Crystal record: BaSrMn4O6 (C2/m)

BaSrMn4O6 was derived from SrCa2O3 (P-3m1) by replacing 50% of the Sr by Ba in an ordered pattern, then replacing Ca by Mn.

Structure relaxed by PBEsol in the program Quantum ESPRESSO. Also run on that structure: the hybrid HSE06 (VASP). Relaxed separately: the machine-learned potential PET-OMat-S.

Computing times, on virtual CPUs of a shared Intel Xeon server
Method | k-points | One run
PBEsol (Quantum ESPRESSO) | 9×6×9 | 7.5 min on 16 CPUs
HSE06 (VASP) | 5×3×5 | not given
PET-OMat-S | n/a | under 1 s on 1 CPU
One run is the wall time to compute the 12-atom cell from scratch, at fixed geometry with those k-points, plus any analysis of its bands, orbitals and charges, which differs between methods.

The cell's proportions changed by 37% as it relaxed. PBEsol often misses the gap of magnetic compounds like this one. The formation energy's elemental references include antiferromagnetic fcc Mn. The density of states is a broadened average over interpolated bands, and can be 20% or more from the value at the Fermi level itself. The spins were started parallel, and another order may lie lower.

data_BaSrMn4O6
_symmetry_space_group_name_H-M 'C2/m'
_symmetry_Int_Tables_number 12
_cell_length_a 15.986
_cell_length_b 3.063
_cell_length_c 7.051
_cell_angle_alpha 90
_cell_angle_beta 103.59
_cell_angle_gamma 90
loop_
_atom_site_label
_atom_site_fract_x
_atom_site_fract_y
_atom_site_fract_z
O1 0.2605 0 0.3194
O2 0.399 0 0.1646
O3 0.0928 0 0.3685
Mn1 0.1746 0 0.7941
Mn2 0.3244 0 0.6344
Ba1 0 0 0
Sr1 0 0.5 0.5

At 0 K, PET-OMat-S finds it unstable, with imaginary vibration in a supercell of 24 atoms (down to 28i cm⁻¹).

Formation energy (eV/atom): PBEsol gives −1.619
Spin moment per atom (μB): PBEsol gives 1.46, HSE06 gives 1.67
Volume per atom (Å³): PBEsol gives 13.99, PET-OMat-S gives 15.43
Bulk modulus (GPa): PET-OMat-S gives 47
Density of states within 0.4 eV of E_F (states/eV per atom): PBEsol gives 0.39

It has no band gap in PBEsol, and the states at the Fermi level are mainly Mn d.